Relaxed structures: Au3Cu5Sn8

The amount of Ga in Au3Cu5Sn8 was varied, by putting it in place of one Sn atom (site 3 of 4) in cells of 32 and 16 atoms. In each cell the atoms and the lattice relaxed.

Ga substituting for Sn (site 3 of 4) in Au3Cu5Sn8 (P2/m), 6.25% Ga, relaxed in r2SCAN:
32
Lattice="-5.2162 -4.1876 0.0063 5.2162 -4.1876 -0.0063 -0.018 -4.1876 14.5879" pbc="T T T"
Sn -1.313 -6.281 1.149
Sn -1.317 -2.094 1.103
Sn -3.833 -4.181 2.333
Sn 1.383 -4.194 2.326
Cu -2.616 -6.281 3.589
Cu 2.599 -6.281 3.555
Au -0.007 -2.094 3.623
Au -0.011 -6.281 3.675
Sn -1.467 -8.395 4.881
Sn -1.467 -4.168 4.881
Sn -3.78 -6.281 6.071
Sn 1.404 -6.281 6.086
Au -0.03 -8.451 7.346
Cu 2.604 -8.314 7.335
Cu 2.604 -4.249 7.335
Au -0.03 -4.112 7.346
Sn -1.426 -6.281 8.545
Ga 3.768 -6.281 8.531
Sn 1.463 -8.369 9.739
Sn 1.463 -4.194 9.739
Au -0.034 -10.469 10.829
Cu 2.609 -6.281 10.945
Cu -2.626 -6.281 11.036
Au -0.003 -6.281 10.967
Sn -1.395 -8.398 12.223
Sn 3.821 -8.353 12.217
Sn 1.287 -10.469 13.425
Sn 1.306 -6.281 13.456
Cu -0.018 -12.55 14.574
Cu -2.622 -8.379 14.574
Cu -0.018 -8.388 14.574
Cu 2.594 -8.371 14.568

Ga substituting for Sn (site 3 of 4) in Au3Cu5Sn8 (P2/m), 6.25% Ga, relaxed in PBEsol:
32
Lattice="-5.1809 -4.1658 0.0062 5.1809 -4.1658 -0.0062 -0.0177 -4.1658 14.5153" pbc="T T T"
Sn -1.301 -6.249 1.138
Sn -1.305 -2.083 1.099
Sn -3.811 -4.158 2.319
Sn 1.369 -4.173 2.313
Cu 2.581 -6.249 3.541
Cu -2.598 -6.249 3.564
Au -0.007 -2.083 3.603
Au -0.011 -6.249 3.653
Sn -1.449 -8.351 4.857
Sn -1.449 -4.146 4.857
Sn -3.756 -6.249 6.036
Sn 1.378 -6.249 6.061
Au -0.032 -8.416 7.314
Cu 2.583 -8.272 7.296
Cu 2.583 -4.226 7.296
Au -0.032 -4.081 7.314
Sn -1.409 -6.249 8.499
Ga 3.738 -6.249 8.491
Sn 1.452 -8.324 9.692
Sn 1.452 -4.174 9.692
Au -0.031 -10.415 10.774
Au -0.003 -6.249 10.912
Cu 2.591 -6.249 10.897
Cu -2.607 -6.249 10.983
Sn -1.378 -8.354 12.166
Sn 3.803 -8.309 12.159
Sn 1.274 -10.415 13.357
Sn 1.298 -6.249 13.39
Cu -0.016 -12.486 14.5
Cu -2.604 -8.333 14.501
Cu -0.016 -8.343 14.5
Cu 2.577 -8.33 14.495

Ga substituting for Sn (site 3 of 4) in Au3Cu5Sn8 (P2/m), 12.5% Ga, relaxed in r2SCAN (doubtful: the k-mesh, or the interpolation on it, may be too coarse):
16
Lattice="0 -4.1445 0 -5.2118 0 0.0169 0.0477 0 -14.5925" pbc="T T T"
Sn -1.268 -2.072 -13.445
Sn -3.785 0 -12.268
Cu -2.57 -2.072 -10.992
Au -5.172 -2.072 -10.904
Sn -1.425 0 -9.665
Sn -3.758 -2.072 -8.467
Cu -2.569 0 -7.211
Au -0.019 0 -7.197
Ga -1.406 -2.072 -6.047
Sn -3.707 0 -4.851
Au -0.012 -2.072 -3.753
Cu -2.595 -2.072 -3.62
Sn -1.367 0 -2.38
Sn -3.897 -2.072 -1.177
Cu -5.21 0 -0.012
Cu -2.599 0 -0.025

Ga substituting for Sn (site 3 of 4) in Au3Cu5Sn8 (P2/m), 12.5% Ga, relaxed in PBEsol (doubtful: the k-mesh, or the interpolation on it, may be too coarse):
16
Lattice="0 -4.1197 0 -5.1763 0 0.0171 0.048 0 -14.5329" pbc="T T T"
Sn -1.257 -2.06 -13.39
Sn -3.763 0 -12.217
Au -5.138 -2.06 -10.862
Cu -2.552 -2.06 -10.947
Sn -1.408 0 -9.626
Sn -3.741 -2.06 -8.433
Cu -2.556 0 -7.186
Au -0.02 0 -7.164
Ga -1.395 -2.06 -6.024
Sn -3.679 0 -4.832
Au -0.01 -2.06 -3.74
Cu -2.575 -2.06 -3.601
Sn -1.349 0 -2.363
Sn -3.875 -2.06 -1.176
Cu -5.174 0 -0.011
Cu -2.583 0 -0.023
